Relaxed structures: Si4C3Ge

In Si4C3Ge, every Si atom was replaced by Sn or Pb. Each began in the structure of Si4C3Ge, and the atoms and the lattice relaxed within its symmetry.

Si4C3Ge (Amm2), relaxed in SCAN (VASP):
{"group": "Amm2", "cell": {"a": 3.19, "b": 6.672, "c": 9.448}, "sites": [["C", "2b", 0.5, 0, 0.5013], ["C", "4d", 0, 0.2483, 0.7492], ["Ge", "2b", 0.5, 0, 0.0081], ["Si", "2a", 0, 0, 0.3759], ["Si", "2a", 0, 0, 0.8418], ["Si", "4e", 0.5, 0.2214, 0.6373]]}

Sn4C3Ge (Amm2), relaxed in SCAN (VASP):
{"group": "Amm2", "cell": {"a": 3.737, "b": 7.601, "c": 10.748}, "sites": [["C", "2b", 0.5, 0, 0.5007], ["C", "4d", 0, 0.2488, 0.7492], ["Ge", "2b", 0.5, 0, 0.0043], ["Sn", "2a", 0, 0, 0.3755], ["Sn", "2a", 0, 0, 0.8533], ["Sn", "4e", 0.5, 0.229, 0.6339]]}

Pb4C3Ge (Amm2), relaxed in PBEsol (GPAW):
{"group": "Amm2", "cell": {"a": 3.83, "b": 7.936, "c": 11.268}, "sites": [["C", "2b", 0.5, 0, 0.5017], ["C", "4d", 0, 0.2478, 0.7496], ["Ge", "2b", 0.5, 0, 0.0066], ["Pb", "2a", 0, 0, 0.3756], ["Pb", "2a", 0, 0, 0.8511], ["Pb", "4e", 0.5, 0.2272, 0.6329]]}

Pb4C3Ge (Amm2), relaxed in SCAN (VASP):
{"group": "Amm2", "cell": {"a": 3.889, "b": 8.011, "c": 11.394}, "sites": [["C", "2b", 0.5, 0, 0.502], ["C", "4d", 0, 0.2487, 0.7497], ["Ge", "2b", 0.5, 0, 0.005], ["Pb", "2a", 0, 0, 0.3762], ["Pb", "2a", 0, 0, 0.8526], ["Pb", "4e", 0.5, 0.2295, 0.6324]]}
